RbNaBr2 (R-3m)

This crystal was modelled from RbKBr2 (R-3m) by replacing K by Na.

The geometry is from r2SCAN (our DFT code, 500 eV cutoff) under symmetry constraints. Single-point runs followed with G0W0@r2SCAN (VASP). Values from PBEsol (VASP) follow a separate relaxation.

Computing times, on virtual CPUs of a shared AMD EPYC server
Method | k-points | One run
r2SCAN (our DFT code) | 7×7×7 | 34 s on 1 CPU
PBEsol (VASP) | 7×7×7 | not given
r2SCAN+SOC (our DFT code) | 7×7×7 | 88 s on 2 CPUs
HSE06 (our DFT code) | 4×4×4 | 36 s on 1 CPU
r2SCAN0+SOC (our DFT code) | 4×4×4 | 2.2 min on 2 CPUs
G0W0@r2SCAN (VASP) | 4×4×4 | not given
evGW0@r2SCAN (VASP) | 3×3×3 | not given
RPA@r2SCAN (VASP) | n/a | not given
One run is the wall time to compute the 4-atom cell from scratch, at fixed geometry with those k-points, plus any analysis of its bands, orbitals and charges, which differs between methods. Semilocal runs correct the energies, forces and stresses of HSE06 (our DFT code) and r2SCAN0+SOC (our DFT code) for a coarse k-mesh, and a single run's time leaves them out. The RPA's time for a cell covers about twenty starts of its program, on the primitive cell and several k-meshes, which count as one run.

The G0W0@r2SCAN gap is rough, as its basis and k-mesh aren't fully converged. The formation energy's elemental references include the Br2 molecule.

Property | Method and value
Band gap (eV) | r2SCAN gives 4.77, G0W0@r2SCAN gives 6.87, PBEsol gives 4.00
Formation energy (eV/atom) | r2SCAN gives −1.961, PBEsol gives −1.742
Volume per atom (Å³) | r2SCAN gives 33.30, PBEsol gives 32.56
Mean static permittivity | r2SCAN gives 5.7, PBEsol gives 6.2
Bulk modulus (GPa) | PBEsol gives 17
Harmonic-mean electron mass (m_e) | r2SCAN gives 0.360, PBEsol gives 0.336

In r2SCAN the gap is direct; the valence edge is mainly Br p; the conduction edge is mainly Rb s, Na s and Br s. The self-consistent evGW0@r2SCAN in the program VASP gives a band gap of 7.22 eV. LDA in our DFT code disagrees on the volume per atom, giving 30.13 Å³.

At 0 K, r2SCAN finds no imaginary vibration at the zone centre. The RPA's numerical error is about 5 meV per atom in a crystal with a clear gap and 15 in one without, or at times three times that, so it doesn't resolve smaller differences. In RPA@r2SCAN (VASP), at the r2SCAN geometry, this crystal's formation energy from the elements is −1.992 eV/atom.

The crystal is trigonal (R-3m). Its primitive cell in JSON:
{"lattice_angstrom": [[2.2519, 3.9004, 0.0], [-2.2519, 3.9004, 0.0], [0.0, -2.6003, 7.5817]], "species": ["Na", "Br", "Br", "Rb"], "fractional": [[0.5, 0.5, 0.5], [0.2374, 0.2374, 0.7122], [0.7626, 0.7626, 0.2878], [0.0, 0.0, 0.0]]}

Rb has 6 Br at 3.39 Å; Na has 6 Br at 3.06 Å.